Relaxed structures: YMgAl4

In YMgAl4, every Mg atom was replaced by Zn, Cd or La. Each began in the structure of YMgAl4, and the atoms and the lattice relaxed within its symmetry.

YMgAl4 (F-43m), relaxed in r2SCAN (VASP):
{"group": "F-43m", "cell": {"a": 7.75}, "sites": [["Al", "16e", 0.125, 0.125, 0.625], ["Mg", "4c", 0.25, 0.25, 0.25], ["Y", "4a", 0, 0, 0]]}

YMgAl4 (F-43m), relaxed in mBEEF (VASP):
{"group": "F-43m", "cell": {"a": 7.755}, "sites": [["Al", "16e", 0.1249, 0.1249, 0.6249], ["Mg", "4c", 0.25, 0.25, 0.25], ["Y", "4a", 0, 0, 0]]}

YMgAl4 (F-43m), relaxed in AM05 (SIESTA):
{"group": "F-43m", "cell": {"a": 7.73}, "sites": [["Al", "16e", 0.125, 0.125, 0.625], ["Mg", "4c", 0.25, 0.25, 0.25], ["Y", "4a", 0, 0, 0]]}

YZnAl4 (F-43m), unstable to distortion according to a learned potential, relaxed in PBEsol (VASP):
{"group": "F-43m", "cell": {"a": 7.673}, "sites": [["Al", "16e", 0.1249, 0.1249, 0.6249], ["Y", "4a", 0, 0, 0], ["Zn", "4c", 0.25, 0.25, 0.25]]}

YZnAl4 (F-43m), unstable to distortion according to a learned potential, relaxed in mBEEF (VASP):
{"group": "F-43m", "cell": {"a": 7.703}, "sites": [["Al", "16e", 0.125, 0.125, 0.625], ["Y", "4a", 0, 0, 0], ["Zn", "4c", 0.25, 0.25, 0.25]]}

YZnAl4 (F-43m), unstable to distortion according to a learned potential, relaxed in AM05 (SIESTA):
{"group": "F-43m", "cell": {"a": 7.647}, "sites": [["Al", "16e", 0.1249, 0.1249, 0.6249], ["Y", "4a", 0, 0, 0], ["Zn", "4c", 0.25, 0.25, 0.25]]}

YCdAl4 (F-43m), relaxed in PBEsol (VASP):
{"group": "F-43m", "cell": {"a": 7.769}, "sites": [["Al", "16e", 0.1252, 0.1252, 0.6252], ["Cd", "4c", 0.25, 0.25, 0.25], ["Y", "4a", 0, 0, 0]]}

YCdAl4 (F-43m), relaxed in mBEEF (VASP):
{"group": "F-43m", "cell": {"a": 7.795}, "sites": [["Al", "16e", 0.1252, 0.1252, 0.6252], ["Cd", "4c", 0.25, 0.25, 0.25], ["Y", "4a", 0, 0, 0]]}

YCdAl4 (F-43m), relaxed in AM05 (SIESTA):
{"group": "F-43m", "cell": {"a": 7.753}, "sites": [["Al", "16e", 0.1251, 0.1251, 0.6251], ["Cd", "4c", 0.25, 0.25, 0.25], ["Y", "4a", 0, 0, 0]]}

YLaAl4 (F-43m), relaxed in r2SCAN (VASP):
{"group": "F-43m", "cell": {"a": 7.998}, "sites": [["Al", "16e", 0.125, 0.125, 0.625], ["La", "4c", 0.25, 0.25, 0.25], ["Y", "4a", 0, 0, 0]]}

YLaAl4 (F-43m), relaxed in mBEEF (VASP):
{"group": "F-43m", "cell": {"a": 7.973}, "sites": [["Al", "16e", 0.1249, 0.1249, 0.6249], ["La", "4c", 0.25, 0.25, 0.25], ["Y", "4a", 0, 0, 0]]}

YLaAl4 (F-43m), relaxed in AM05 (SIESTA):
{"group": "F-43m", "cell": {"a": 7.927}, "sites": [["Al", "16e", 0.125, 0.125, 0.625], ["La", "4c", 0.25, 0.25, 0.25], ["Y", "4a", 0, 0, 0]]}

YZnAl4 (F-43m), held on the lattice of YMgAl4, relaxed in r2SCAN (VASP):
{"group": "F-43m", "cell": {"a": 7.75}, "sites": [["Al", "16e", 0.1249, 0.1249, 0.6249], ["Y", "4a", 0, 0, 0], ["Zn", "4c", 0.25, 0.25, 0.25]]}

YZnAl4 (F-43m), held on the lattice of YMgAl4, relaxed in PBEsol (VASP):
{"group": "F-43m", "cell": {"a": 7.737}, "sites": [["Al", "16e", 0.1249, 0.1249, 0.6249], ["Y", "4a", 0, 0, 0], ["Zn", "4c", 0.25, 0.25, 0.25]]}

YZnAl4 (F-43m), held on the lattice of YMgAl4, relaxed in mBEEF (VASP):
{"group": "F-43m", "cell": {"a": 7.755}, "sites": [["Al", "16e", 0.125, 0.125, 0.625], ["Y", "4a", 0, 0, 0], ["Zn", "4c", 0.25, 0.25, 0.25]]}

YZnAl4 (F-43m), held on the lattice of YMgAl4, relaxed in AM05 (SIESTA):
{"group": "F-43m", "cell": {"a": 7.73}, "sites": [["Al", "16e", 0.1249, 0.1249, 0.6249], ["Y", "4a", 0, 0, 0], ["Zn", "4c", 0.25, 0.25, 0.25]]}
